Relaxed structures: Y2AlN3

One point defect at a time was put into Y2AlN3: N vacancy (next to 1 Al and 3 Y); Al vacancy (site 2 of 2). The perfect cell has 24 atoms. Its lattice was held, and the atoms relaxed.

A neutral N vacancy (next to 1 Al and 3 Y) in Y2AlN3 (R3), 24-atom cell, spin-polarized, relaxed in PBEsol (VASP):
23
Lattice="-6.3286 0 0 3.1643 -5.4807 0 3.1643 -1.8269 10.2745" pbc="T T T"
Al 0 -3.654 0.069
Y 3.164 -5.481 0.174
N 0.782 -5.512 0.395
N -2 -3.402 0.395
N 1.219 -2.047 0.395
Y 1.055 -5.508 2.75
Y -2.133 -3.64 2.75
Y 1.079 -1.813 2.75
N 0 -3.654 3.189
N -3.164 -1.827 3.284
Al 3.164 -5.481 5.147
Al -3.164 -1.827 5.171
Y 0 -3.654 5.368
N 1.204 -5.703 5.504
N -2.376 -3.672 5.504
N 1.172 -1.587 5.504
Y 1.116 -5.521 7.858
Y -2.175 -3.687 7.858
Y 1.059 -1.753 7.858
N 0 -3.654 8.189
N -3.164 -1.827 8.323
N 3.164 -5.481 8.47
Al 0 -3.654 10.21

A neutral Al vacancy (site 2 of 2) in Y2AlN3 (R3), 24-atom cell, relaxed in PBEsol (VASP):
23
Lattice="-6.3286 0 0 3.1643 -5.4807 0 3.1643 -1.8269 10.2745" pbc="T T T"
Al 0 -3.654 0.067
Y 3.164 -5.481 0.274
N 0.727 -5.503 0.389
N -1.965 -3.359 0.389
N 1.238 -2.099 0.389
N 3.164 -5.481 2.493
Y 1.007 -5.498 2.751
Y -2.101 -3.603 2.751
Y 1.094 -1.86 2.751
N 0 -3.654 3.213
N -3.164 -1.827 3.277
Al -3.164 -1.827 5.156
Y 0 -3.654 5.402
N 0.76 -5.686 5.618
N -2.139 -3.296 5.618
N 1.38 -1.98 5.618
Y 1.104 -5.525 7.876
Y -2.172 -3.675 7.876
Y 1.068 -1.762 7.876
N 0 -3.654 8.241
N -3.164 -1.827 8.387
N 3.164 -5.481 8.465
Al 0 -3.654 10.223
